Hg4SSeTe2 (C2/m)

Hg4SSeTe2 was modelled from Pb4SSeTe2 (C2/m; itself made from Pb2STe by substitution) by replacing Pb by Sn, then replacing Sn by Hg.

The geometry is from r2SCAN (VASP, 500 eV cutoff) under symmetry constraints. Values from PBEsol (GPAW) and the machine-learned potential PET-OMat-S follow a separate relaxation.

Computing times, on virtual CPUs of a shared Intel Xeon server
Method | k-points | One run
r2SCAN (VASP) | 10×10×6 | not given
r2SCAN (GPAW) | 10×10×6 | 15 min on 8 CPUs
PBEsol (GPAW) | 10×10×6 | 6.5 min on 8 CPUs
LAK (VASP) | 10×10×6 | not given
PET-OMat-S | n/a | under 1 s on 1 CPU
One run is the wall time to compute the 8-atom cell from scratch, at fixed geometry with those k-points, plus any analysis of its bands, orbitals and charges, which differs between methods.

A machine-learned potential finds that this structure, once disturbed, distorts and gains at least 108 meV per atom. The formation energy's elemental references include the S8 molecule. The density of states is a broadened average over interpolated bands, and can be 20% or more from the value at the Fermi level itself.

The crystal is monoclinic (C2/m). Its primitive cell in fractional coordinates:
a, b, c = 7.254, 7.254, 7.171 Å; α, β, γ = 99.44°, 99.44°, 33.14°
S 0.5 0.5 0.5
Se 0 0 0
Te 0.7515 0.7515 0.253
Te 0.2485 0.2485 0.747
Hg 0.1134 0.1134 0.3786
Hg 0.3832 0.3832 0.1354
Hg 0.6168 0.6168 0.8646
Hg 0.8866 0.8866 0.6214

At 0 K, PET-OMat-S finds it unstable, with imaginary vibration at the zone centre (down to 87i cm⁻¹).

Method | Formation energy (eV/atom) | Volume per atom (Å³) | Bulk modulus (GPa) | Density of states at E_F (states/eV per atom)
r2SCAN | −0.035 | 25.41 | n/a | 0.54
PBEsol | −0.081 | 24.40 | n/a | 0.53
PET-OMat-S | 0.018 | 26.15 | 46 | n/a

It has no band gap in r2SCAN. In GPAW, r2SCAN gives a formation energy of −0.081 eV/atom. Local-orbital vdW-DF2 in the program SIESTA disagrees on the volume per atom, giving 29.39 Å³.